Relaxed structures: HfZr3O8

One point defect at a time was put into HfZr3O8: Zr vacancy (site 1 of 2); H interstitial. The perfect cell has 24 atoms. Its lattice was held, and the atoms relaxed.

A neutral H interstitial in HfZr3O8 (I-42m), 24-atom cell, relaxed in PBE (Quantum ESPRESSO):
25
Lattice="0 3.6165 5.2713 0 -3.6165 5.2713 7.2331 0 0" pbc="T T T"
O 1.762 0.22 1.616
O 5.471 0.22 1.616
Zr 1.689 -1.537 2.602
Zr 5.544 -1.537 2.602
O 3.617 -2.208 3.517
O 0 1.564 3.615
O 3.617 1.583 3.623
O 0 -2.081 3.672
O 1.866 -0.282 4.347
O 5.367 -0.282 4.347
Hf 0 -3.408 5.34
Zr 0 0.163 5.257
Zr 3.617 -3.445 5.385
Hf 3.617 0.254 5.353
O 0 -1.602 6.337
O 3.617 -1.631 6.276
O 0 1.956 6.362
O 3.617 2.021 6.382
O 1.887 0.206 6.92
O 5.346 0.206 6.92
Zr 1.8 -1.576 7.926
Zr 5.433 -1.576 7.926
H 3.617 0.625 8.175
O 1.804 -0.256 9.664
O 5.429 -0.256 9.664
